Trigonal In2Al4NAs5 from first principles

In2Al4NAs5 was modelled from Ga2Al4NP5 (P3m1; itself made from AlP by substitution) by replacing P by As, then replacing Ga by In.

PBEsol: plane-wave DFT (VASP), gave the structure
PET-MAD-S 1.6: machine-learned potential, relaxed for itself

Computing times, on virtual CPUs of a shared server
Method | k-points | One run
PBEsol (VASP) | 8×8×2 | 3.6 min on 1 CPU
SCAN (VASP) | 8×8×2 | 18 min on 2 CPUs
PET-MAD-S 1.6 | n/a | under 1 s on 1 CPU
One run is the wall time to compute the 12-atom cell from scratch, at fixed geometry with those k-points, plus any analysis of its bands, orbitals and charges, which differs between methods.

{"space_group": "P3m1 (No. 156)", "abc_angstrom": [3.979, 3.979, 19.539], "angles": [90, 90, 120], "sites": [["N", "1b", 0.3333, 0.6667, 0.9509], ["Al", "1b", 0.3333, 0.6667, 0.1556], ["Al", "1a", 0, 0, 0.3247], ["Al", "1a", 0, 0, 0.6832], ["Al", "1b", 0.3333, 0.6667, 0.8551], ["As", "1a", 0, 0, 0.1136], ["As", "1b", 0.3333, 0.6667, 0.2821], ["As", "1a", 0, 0, 0.4501], ["As", "1b", 0.3333, 0.6667, 0.6405], ["As", "1a", 0, 0, 0.8091], ["In", "1a", 0, 0, 0.9783], ["In", "1b", 0.3333, 0.6667, 0.5067]]}

Method | Formation energy (eV/atom) | Volume per atom (Å³) | Bulk modulus (GPa)
PBEsol | −0.297 | 22.32 | n/a
PET-MAD-S 1.6 | −0.461 | 22.37 | 72

It has no band gap in PBEsol.

At 0 K, PET-MAD-S 1.6 finds no imaginary vibration in a supercell of 48 atoms.